Relaxed structures: Ca3ZnO

Biaxial strain was applied to Ca3ZnO in the (110) plane. Positive strain is tensile. Indices refer to the conventional cell of the ordered crystal (Pm-3m). The atoms and the rest of the lattice relaxed, so that the only stress is the imposed one.

Ca3ZnO (Pm-3m), relaxed in PBEsol (our DFT code):
{"group": "Pm-3m", "cell": {"a": 4.765}, "sites": [["Ca", "3c", 0, 0.5, 0.5], ["O", "1b", 0.5, 0.5, 0.5], ["Zn", "1a", 0, 0, 0]]}

Ca3ZnO (Pm-3m), relaxed in LDA (VASP):
{"group": "Pm-3m", "cell": {"a": 4.69}, "sites": [["Ca", "3c", 0, 0.5, 0.5], ["O", "1b", 0.5, 0.5, 0.5], ["Zn", "1a", 0, 0, 0]]}

Ca3ZnO (Pm-3m), relaxed in BEEF-vdW (VASP):
{"group": "Pm-3m", "cell": {"a": 4.872}, "sites": [["Ca", "3c", 0, 0.5, 0.5], ["O", "1b", 0.5, 0.5, 0.5], ["Zn", "1a", 0, 0, 0]]}

Ca3ZnO (Pm-3m), relaxed in HISS (our DFT code):
{"group": "Pm-3m", "cell": {"a": 4.836}, "sites": [["Ca", "3c", 0, 0.5, 0.5], ["O", "1b", 0.5, 0.5, 0.5], ["Zn", "1a", 0, 0, 0]]}

Ca3ZnO (Pm-3m), relaxed in HSE06 (our DFT code):
{"group": "Pm-3m", "cell": {"a": 4.84}, "sites": [["Ca", "3c", 0, 0.5, 0.5], ["O", "1b", 0.5, 0.5, 0.5], ["Zn", "1a", 0, 0, 0]]}

Ca3ZnO (Pm-3m), relaxed in AM05 (SIESTA):
{"group": "Pm-3m", "cell": {"a": 4.769}, "sites": [["Ca", "3c", 0, 0.5, 0.5], ["O", "1b", 0.5, 0.5, 0.5], ["Zn", "1a", 0, 0, 0]]}

Ca3ZnO (Pm-3m), -2% biaxial strain in the (110) plane, relaxed in r2SCAN (our DFT code):
{"group": "Cmmm", "cell": {"a": 6.657, "b": 6.873, "c": 4.707}, "sites": [["Ca", "2b", 0, 0.5, 0], ["Ca", "4f", 0.25, 0.25, 0.5], ["O", "2c", 0, 0.5, 0.5], ["Zn", "2a", 0, 0, 0]]}

Ca3ZnO (Pm-3m), -2% biaxial strain in the (110) plane, relaxed in PBEsol (our DFT code):
{"group": "Cmmm", "cell": {"a": 6.604, "b": 6.824, "c": 4.669}, "sites": [["Ca", "2b", 0, 0.5, 0], ["Ca", "4f", 0.25, 0.25, 0.5], ["O", "2c", 0, 0.5, 0.5], ["Zn", "2a", 0, 0, 0]]}

Ca3ZnO (Pm-3m), -2% biaxial strain in the (110) plane, relaxed in LDA (VASP):
{"group": "Cmmm", "cell": {"a": 6.5, "b": 6.727, "c": 4.596}, "sites": [["Ca", "2b", 0, 0.5, 0], ["Ca", "4f", 0.25, 0.25, 0.5], ["O", "2c", 0, 0.5, 0.5], ["Zn", "2a", 0, 0, 0]]}

Ca3ZnO (Pm-3m), -2% biaxial strain in the (110) plane, relaxed in BEEF-vdW (VASP):
{"group": "Cmmm", "cell": {"a": 6.752, "b": 6.967, "c": 4.774}, "sites": [["Ca", "2b", 0, 0.5, 0], ["Ca", "4f", 0.25, 0.25, 0.5], ["O", "2c", 0, 0.5, 0.5], ["Zn", "2a", 0, 0, 0]]}

Ca3ZnO (Pm-3m), -2% biaxial strain in the (110) plane, relaxed in HISS (our DFT code):
{"group": "Cmmm", "cell": {"a": 6.702, "b": 6.932, "c": 4.739}, "sites": [["Ca", "2b", 0, 0.5, 0], ["Ca", "4f", 0.25, 0.25, 0.5], ["O", "2c", 0, 0.5, 0.5], ["Zn", "2a", 0, 0, 0]]}

Ca3ZnO (Pm-3m), -2% biaxial strain in the (110) plane, relaxed in HSE06 (our DFT code):
{"group": "Cmmm", "cell": {"a": 6.708, "b": 6.941, "c": 4.744}, "sites": [["Ca", "2b", 0, 0.5, 0], ["Ca", "4f", 0.25, 0.25, 0.5], ["O", "2c", 0, 0.5, 0.5], ["Zn", "2a", 0, 0, 0]]}

Ca3ZnO (Pm-3m), -2% biaxial strain in the (110) plane, relaxed in AM05 (SIESTA):
{"group": "Cmmm", "cell": {"a": 6.61, "b": 6.826, "c": 4.674}, "sites": [["Ca", "2b", 0, 0.5, 0], ["Ca", "4f", 0.25, 0.25, 0.5], ["O", "2c", 0, 0.5, 0.5], ["Zn", "2a", 0, 0, 0]]}

Ca3ZnO (Pm-3m), -1% biaxial strain in the (110) plane, relaxed in r2SCAN (our DFT code):
{"group": "Cmmm", "cell": {"a": 6.725, "b": 6.832, "c": 4.755}, "sites": [["Ca", "2b", 0, 0.5, 0], ["Ca", "4f", 0.25, 0.25, 0.5], ["O", "2c", 0, 0.5, 0.5], ["Zn", "2a", 0, 0, 0]]}

Ca3ZnO (Pm-3m), -1% biaxial strain in the (110) plane, relaxed in PBEsol (our DFT code):
{"group": "Cmmm", "cell": {"a": 6.671, "b": 6.78, "c": 4.717}, "sites": [["Ca", "2b", 0, 0.5, 0], ["Ca", "4f", 0.25, 0.25, 0.5], ["O", "2c", 0, 0.5, 0.5], ["Zn", "2a", 0, 0, 0]]}

Ca3ZnO (Pm-3m), -1% biaxial strain in the (110) plane, relaxed in LDA (VASP):
{"group": "Cmmm", "cell": {"a": 6.566, "b": 6.678, "c": 4.643}, "sites": [["Ca", "2b", 0, 0.5, 0], ["Ca", "4f", 0.25, 0.25, 0.5], ["O", "2c", 0, 0.5, 0.5], ["Zn", "2a", 0, 0, 0]]}

Ca3ZnO (Pm-3m), -1% biaxial strain in the (110) plane, relaxed in BEEF-vdW (VASP):
{"group": "Cmmm", "cell": {"a": 6.821, "b": 6.928, "c": 4.823}, "sites": [["Ca", "2b", 0, 0.5, 0], ["Ca", "4f", 0.25, 0.25, 0.5], ["O", "2c", 0, 0.5, 0.5], ["Zn", "2a", 0, 0, 0]]}

Ca3ZnO (Pm-3m), -1% biaxial strain in the (110) plane, relaxed in HISS (our DFT code):
{"group": "Cmmm", "cell": {"a": 6.771, "b": 6.886, "c": 4.788}, "sites": [["Ca", "2b", 0, 0.5, 0], ["Ca", "4f", 0.25, 0.25, 0.5], ["O", "2c", 0, 0.5, 0.5], ["Zn", "2a", 0, 0, 0]]}

Ca3ZnO (Pm-3m), -1% biaxial strain in the (110) plane, relaxed in HSE06 (our DFT code):
{"group": "Cmmm", "cell": {"a": 6.777, "b": 6.894, "c": 4.792}, "sites": [["Ca", "2b", 0, 0.5, 0], ["Ca", "4f", 0.25, 0.25, 0.5], ["O", "2c", 0, 0.5, 0.5], ["Zn", "2a", 0, 0, 0]]}

Ca3ZnO (Pm-3m), -1% biaxial strain in the (110) plane, relaxed in AM05 (SIESTA):
{"group": "Cmmm", "cell": {"a": 6.677, "b": 6.784, "c": 4.721}, "sites": [["Ca", "2b", 0, 0.5, 0], ["Ca", "4f", 0.25, 0.25, 0.5], ["O", "2c", 0, 0.5, 0.5], ["Zn", "2a", 0, 0, 0]]}

Ca3ZnO (Pm-3m), +1% biaxial strain in the (110) plane, relaxed in r2SCAN (our DFT code):
{"group": "Cmmm", "cell": {"a": 6.756, "b": 6.861, "c": 4.852}, "sites": [["Ca", "2b", 0, 0.5, 0], ["Ca", "4f", 0.25, 0.25, 0.5], ["O", "2c", 0, 0.5, 0.5], ["Zn", "2a", 0, 0, 0]]}

Ca3ZnO (Pm-3m), +1% biaxial strain in the (110) plane, relaxed in PBEsol (our DFT code):
{"group": "Cmmm", "cell": {"a": 6.699, "b": 6.806, "c": 4.812}, "sites": [["Ca", "2b", 0, 0.5, 0], ["Ca", "4f", 0.25, 0.25, 0.5], ["O", "2c", 0, 0.5, 0.5], ["Zn", "2a", 0, 0, 0]]}

Ca3ZnO (Pm-3m), +1% biaxial strain in the (110) plane, relaxed in LDA (VASP):
{"group": "Cmmm", "cell": {"a": 6.589, "b": 6.699, "c": 4.737}, "sites": [["Ca", "2b", 0, 0.5, 0], ["Ca", "4f", 0.25, 0.25, 0.5], ["O", "2c", 0, 0.5, 0.5], ["Zn", "2a", 0, 0, 0]]}

Ca3ZnO (Pm-3m), +1% biaxial strain in the (110) plane, relaxed in BEEF-vdW (VASP):
{"group": "Cmmm", "cell": {"a": 6.855, "b": 6.959, "c": 4.92}, "sites": [["Ca", "2b", 0, 0.5, 0], ["Ca", "4f", 0.25, 0.25, 0.5], ["O", "2c", 0, 0.5, 0.5], ["Zn", "2a", 0, 0, 0]]}

Ca3ZnO (Pm-3m), +1% biaxial strain in the (110) plane, relaxed in HISS (our DFT code):
{"group": "Cmmm", "cell": {"a": 6.795, "b": 6.907, "c": 4.884}, "sites": [["Ca", "2b", 0, 0.5, 0], ["Ca", "4f", 0.25, 0.25, 0.5], ["O", "2c", 0, 0.5, 0.5], ["Zn", "2a", 0, 0, 0]]}

Ca3ZnO (Pm-3m), +1% biaxial strain in the (110) plane, relaxed in HSE06 (our DFT code):
{"group": "Cmmm", "cell": {"a": 6.801, "b": 6.914, "c": 4.889}, "sites": [["Ca", "2b", 0, 0.5, 0], ["Ca", "4f", 0.25, 0.25, 0.5], ["O", "2c", 0, 0.5, 0.5], ["Zn", "2a", 0, 0, 0]]}

Ca3ZnO (Pm-3m), +1% biaxial strain in the (110) plane, relaxed in AM05 (SIESTA):
{"group": "Cmmm", "cell": {"a": 6.709, "b": 6.812, "c": 4.817}, "sites": [["Ca", "2b", 0, 0.5, 0], ["Ca", "4f", 0.25, 0.25, 0.5], ["O", "2c", 0, 0.5, 0.5], ["Zn", "2a", 0, 0, 0]]}

Ca3ZnO (Pm-3m), +2% biaxial strain in the (110) plane, relaxed in r2SCAN (our DFT code):
{"group": "Cmmm", "cell": {"a": 6.722, "b": 6.929, "c": 4.9}, "sites": [["Ca", "2b", 0, 0.5, 0], ["Ca", "4f", 0.25, 0.25, 0.5], ["O", "2c", 0, 0.5, 0.5], ["Zn", "2a", 0, 0, 0]]}

Ca3ZnO (Pm-3m), +2% biaxial strain in the (110) plane, relaxed in PBEsol (our DFT code):
{"group": "Cmmm", "cell": {"a": 6.664, "b": 6.873, "c": 4.86}, "sites": [["Ca", "2b", 0, 0.5, 0], ["Ca", "4f", 0.25, 0.25, 0.5], ["O", "2c", 0, 0.5, 0.5], ["Zn", "2a", 0, 0, 0]]}

Ca3ZnO (Pm-3m), +2% biaxial strain in the (110) plane, relaxed in LDA (VASP):
{"group": "Cmmm", "cell": {"a": 6.551, "b": 6.765, "c": 4.784}, "sites": [["Ca", "2b", 0, 0.5, 0], ["Ca", "4f", 0.25, 0.25, 0.5], ["O", "2c", 0, 0.5, 0.5], ["Zn", "2a", 0, 0, 0]]}

Ca3ZnO (Pm-3m), +2% biaxial strain in the (110) plane, relaxed in BEEF-vdW (VASP):
{"group": "Cmmm", "cell": {"a": 6.822, "b": 7.027, "c": 4.969}, "sites": [["Ca", "2b", 0, 0.5, 0], ["Ca", "4f", 0.25, 0.25, 0.5], ["O", "2c", 0, 0.5, 0.5], ["Zn", "2a", 0, 0, 0]]}

Ca3ZnO (Pm-3m), +2% biaxial strain in the (110) plane, relaxed in HISS (our DFT code):
{"group": "Cmmm", "cell": {"a": 6.758, "b": 6.976, "c": 4.933}, "sites": [["Ca", "2b", 0, 0.5, 0], ["Ca", "4f", 0.25, 0.25, 0.5], ["O", "2c", 0, 0.5, 0.5], ["Zn", "2a", 0, 0, 0]]}

Ca3ZnO (Pm-3m), +2% biaxial strain in the (110) plane, relaxed in HSE06 (our DFT code):
{"group": "Cmmm", "cell": {"a": 6.763, "b": 6.982, "c": 4.937}, "sites": [["Ca", "2b", 0, 0.5, 0], ["Ca", "4f", 0.25, 0.25, 0.5], ["O", "2c", 0, 0.5, 0.5], ["Zn", "2a", 0, 0, 0]]}

Ca3ZnO (Pm-3m), +2% biaxial strain in the (110) plane, relaxed in AM05 (SIESTA):
{"group": "Cmmm", "cell": {"a": 6.675, "b": 6.879, "c": 4.865}, "sites": [["Ca", "2b", 0, 0.5, 0], ["Ca", "4f", 0.25, 0.25, 0.5], ["O", "2c", 0, 0.5, 0.5], ["Zn", "2a", 0, 0, 0]]}

Ca3ZnO (Pm-3m), +2% biaxial strain in the (110) plane, other dimensions held, relaxed in r2SCAN (our DFT code):
{"group": "Cmmm", "cell": {"a": 6.793, "b": 6.929, "c": 4.9}, "sites": [["Ca", "2b", 0, 0.5, 0], ["Ca", "4f", 0.25, 0.25, 0.5], ["O", "2c", 0, 0.5, 0.5], ["Zn", "2a", 0, 0, 0]]}

Ca3ZnO (Pm-3m), +2% biaxial strain in the (110) plane, other dimensions held, relaxed in PBEsol (our DFT code):
{"group": "Cmmm", "cell": {"a": 6.738, "b": 6.873, "c": 4.86}, "sites": [["Ca", "2b", 0, 0.5, 0], ["Ca", "4f", 0.25, 0.25, 0.5], ["O", "2c", 0, 0.5, 0.5], ["Zn", "2a", 0, 0, 0]]}

Ca3ZnO (Pm-3m), +2% biaxial strain in the (110) plane, other dimensions held, relaxed in LDA (VASP):
{"group": "Cmmm", "cell": {"a": 6.632, "b": 6.765, "c": 4.784}, "sites": [["Ca", "2b", 0, 0.5, 0], ["Ca", "4f", 0.25, 0.25, 0.5], ["O", "2c", 0, 0.5, 0.5], ["Zn", "2a", 0, 0, 0]]}

Ca3ZnO (Pm-3m), +2% biaxial strain in the (110) plane, other dimensions held, relaxed in BEEF-vdW (VASP):
{"group": "Cmmm", "cell": {"a": 6.89, "b": 7.027, "c": 4.969}, "sites": [["Ca", "2b", 0, 0.5, 0], ["Ca", "4f", 0.25, 0.25, 0.5], ["O", "2c", 0, 0.5, 0.5], ["Zn", "2a", 0, 0, 0]]}

Ca3ZnO (Pm-3m), +2% biaxial strain in the (110) plane, other dimensions held, relaxed in HISS (our DFT code):
{"group": "Cmmm", "cell": {"a": 6.839, "b": 6.976, "c": 4.933}, "sites": [["Ca", "2b", 0, 0.5, 0], ["Ca", "4f", 0.25, 0.25, 0.5], ["O", "2c", 0, 0.5, 0.5], ["Zn", "2a", 0, 0, 0]]}

Ca3ZnO (Pm-3m), +2% biaxial strain in the (110) plane, other dimensions held, relaxed in HSE06 (our DFT code):
{"group": "Cmmm", "cell": {"a": 6.845, "b": 6.982, "c": 4.937}, "sites": [["Ca", "2b", 0, 0.5, 0], ["Ca", "4f", 0.25, 0.25, 0.5], ["O", "2c", 0, 0.5, 0.5], ["Zn", "2a", 0, 0, 0]]}

Ca3ZnO (Pm-3m), +2% biaxial strain in the (110) plane, other dimensions held, relaxed in AM05 (SIESTA):
{"group": "Cmmm", "cell": {"a": 6.745, "b": 6.879, "c": 4.865}, "sites": [["Ca", "2b", 0, 0.5, 0], ["Ca", "4f", 0.25, 0.25, 0.5], ["O", "2c", 0, 0.5, 0.5], ["Zn", "2a", 0, 0, 0]]}
